Tetragonal Ru2CoAl4 from first principles

Ru2CoAl4 was modelled from Rh2CoAl4 (P4/mmm) by replacing Rh by Ru.

Structure relaxed by r2SCAN in our DFT code. Relaxed separately: the hybrid HSE06 (our DFT code), PBEsol (our DFT code) and the machine-learned potential MACE-MPA-0.

Computing times, on virtual CPUs of a shared AMD EPYC server
Method | k-points | One run
r2SCAN (our DFT code) | 10×10×7 | 46 s on 1 CPU
PBEsol (our DFT code) | 10×10×7 | 38 s on 1 CPU
r2SCAN (our DFT code, second run) | 10×10×7 | 27 s on 1 CPU
r2SCAN-L (VASP) | 10×10×7 | not given
HSE06 (our DFT code) | 8×8×6 | 62 s on 4 CPUs
MACE-MPA-0 | n/a | under 1 s on 1 CPU
PBEsol+DMFT (w2dynamics) | 12×12×8 | not given
One run is the wall time to compute the 7-atom cell from scratch, at fixed geometry with those k-points, plus any analysis of its bands, orbitals and charges, which differs between methods. DMFT's k-points and times are for primitive cells, which can have fewer atoms, and one run covers its bands and all the iterations of its loop.

The properties listed below are for a state with no moment on Co. HSE06 tends to make a metal's bands too wide and its moments too large, so a GGA is often nearer to measurement. The density of states is a broadened average over interpolated bands, and can be 20% or more from the value at the Fermi level itself.

Property | r2SCAN | HSE06 | PBEsol | MACE-MPA-0
Formation energy (eV/atom) | −0.564 | −0.611 | −0.521 | −0.548
Volume per atom (Å³) | 14.05 | 13.91 | 13.98 | 14.34
Bulk modulus (GPa) | 172 | 175 | 170 | 167
Density of states at E_F (states/eV per atom) | 0.26 | 0.21 | 0.29 | n/a
Shear modulus (GPa) | 90 | 94 | 85 | 81
Debye temperature from elasticity (K) | 523 | 532 | 509 | 497
Highest phonon at Γ (cm⁻¹) | n/a | n/a | 377 | 355

It has no band gap in r2SCAN. It has none in HSE06 either. Dynamical mean-field theory (PBEsol+DMFT in w2dynamics; U = 7.3 eV and J = 0.88 eV on Co d; U = 4.7 eV and J = 0.62 eV on Ru d) describes the paramagnet at 600 K. Such results depend on U and J. The paramagnet is a Fermi liquid. It has a mass enhancement of 1.1 and no large unscreened d moment.

At 0 K, PBEsol finds no imaginary vibration at the zone centre.

The crystal is tetragonal (P4/mmm). Its primitive cell in extended XYZ format, in Å:
7
Lattice="4.1256 0 0 0 4.1256 0 0 0 5.7781" pbc="T T T"
Al 0 2.063 1.441
Al 0 2.063 4.337
Al 2.063 0 1.441
Al 2.063 0 4.337
Co 0 0 0
Ru 0 0 2.889
Ru 2.063 2.063 0